Relaxed structures: GaAl2P3

Films of GaAl2P3 with (100) faces were cut to different thicknesses. Each has the bulk's composition, and bare surfaces. Indices refer to the conventional cell of the ordered crystal (Imm2). On the cubic axes of the simpler crystal in which Al and Ga aren't told apart, (100) is of the type {110}. The in-plane lattice was held at the bulk's, and all atoms relaxed.

The (100) surface of GaAl2P3 (Imm2), 3.9 Å film, relaxed in PBEsol (VASP):
12
Lattice="11.5848 0 0 0 5.4585 0 0 0 14.9311" pbc="T T F"
P 0 1.58 6.314
P 3.867 1.591 6.305
P 7.718 1.591 6.305
Al 1.932 2.502 7.229
Ga 5.792 2.514 7.214
Al 9.652 2.502 7.229
Ga 0 5.244 7.718
Al 3.86 5.231 7.702
Al 7.725 5.231 7.702
P 1.926 4.321 8.626
P 5.792 4.31 8.618
P 9.659 4.321 8.626

The (100) surface of GaAl2P3 (Imm2), 5.8 Å film, relaxed in PBEsol (VASP):
18
Lattice="11.5848 0 0 0 5.4585 0 0 0 16.8622" pbc="T T F"
P 0 1.352 6.296
P 3.867 1.359 6.308
P 7.718 1.359 6.308
Al 1.929 2.522 6.862
Ga 5.792 2.518 6.869
Al 9.656 2.522 6.862
Ga 0 0.245 8.431
Al 3.86 0.235 8.431
Al 7.725 0.235 8.431
P 1.923 4.289 8.431
P 5.792 4.285 8.431
P 9.661 4.289 8.431
Al 1.929 2.522 10
Ga 5.792 2.518 9.993
Al 9.656 2.522 10
P 0 1.352 10.566
P 3.867 1.359 10.554
P 7.718 1.359 10.554

The (100) surface of GaAl2P3 (Imm2), 7.7 Å film, relaxed in PBEsol (VASP):
24
Lattice="11.5848 0 0 0 5.4585 0 0 0 18.7934" pbc="T T F"
P 0 1.34 6.292
P 3.87 1.365 6.29
P 7.714 1.365 6.29
Al 1.927 2.453 6.975
Ga 5.792 2.47 6.971
Al 9.658 2.453 6.975
Ga 0 0.136 8.323
Al 3.862 0.147 8.309
Al 7.723 0.147 8.309
P 1.931 4.228 8.484
P 5.792 4.23 8.483
P 9.654 4.228 8.484
P 0 1.501 10.311
P 3.862 1.499 10.309
P 7.723 1.499 10.309
Al 1.93 2.876 10.484
Ga 5.792 2.866 10.471
Al 9.655 2.876 10.484
Ga 0 5.2 11.822
Al 3.865 5.182 11.819
Al 7.72 5.182 11.819
P 1.922 4.094 12.503
P 5.792 4.07 12.501
P 9.663 4.094 12.503
